Monoclinic Ag2PbBr4 from first principles

The starting structure is a calculated one from the Alexandria database (agm005879173).

How was it computed?
Our DFT code relaxed the cell in PBEsol, with our DFT code's soft PAW datasets, plane waves to 420 eV, Gaussian smearing of 0.02 eV. A copy was also relaxed with the hybrid HSE06 (our DFT code) and the machine-learned potential MACE-MPA-0.

Computing times, on virtual CPUs of a shared AMD EPYC server
Method | k-points | One run
PBEsol (our DFT code) | 6×6×4 | 43 s on 1 CPU
r2SCAN (our DFT code) | 6×6×4 | 44 s on 1 CPU
TASK (VASP) | 6×6×4 | not given
RS-DDH (VASP) | 4×4×2 | not given
HSE06 (our DFT code) | 4×4×2 | 65 s on 1 CPU
MACE-MPA-0 | n/a | under 1 s on 1 CPU
One run is the wall time to compute the 7-atom cell from scratch, at fixed geometry with those k-points, plus any analysis of its bands, orbitals and charges, which differs between methods. One run of RS-DDH (VASP) leaves out the run for its permittivity. Semilocal runs correct the energies, forces and stresses of HSE06 (our DFT code) for a coarse k-mesh, and a single run's time leaves them out.

Spin-orbit coupling is left out of the properties listed below, though the crystal holds Pb. The formation energy's elemental references include the Br2 molecule. The HSE06 k-mesh is coarse, which can put its gap about 0.05 eV off. A review of the runs doubts the band gap from r2SCAN (our DFT code), as this method may have relaxed the cell to another structure than the given one. A review of the runs doubts the band gap from HSE06 (our DFT code), as the k-points may have missed a band edge, or a crossing of bands.

Where are the atoms?
Monoclinic, C2/m (No. 12), with a = 13.397 Å, b = 4.482 Å, c = 7.469 Å, β = 104.3°
Br 4i (0.1291, 0, 0.394), 4i (0.3669, 0, 0.080)
Ag 4i (0.3444, 0, 0.412)
Pb 2a (0, 0, 0)

What does the calculation predict?
Property | Method and value
Band gap (eV) | PBEsol gives 2.30, HSE06 gives 3.49
Formation energy (eV/atom) | PBEsol gives −0.643, HSE06 gives −0.760, MACE-MPA-0 gives −0.743
Volume per atom (Å³) | PBEsol gives 31.04, HSE06 gives 34.17, MACE-MPA-0 gives 35.15
Harmonic-mean electron mass (m_e) | PBEsol gives 0.430, HSE06 gives 0.524

In PBEsol the gap is indirect; the valence edge is mainly Br p and Ag d; the conduction edge is mainly Pb p and Ag s. The tight-binding model GFN1-xTB disagrees on the harmonic-mean electron mass, giving 1.323 m_e. Local-orbital PBEsol in the program SIESTA has no result, as its relaxation didn't settle in 14 steps. Local-orbital LDA in the program CP2K has no result, as it relaxes the parent to another structure.

What is known of its stability?
At 0 K, PBEsol finds it unstable against strain, though HSE06 finds no imaginary vibration at the zone centre.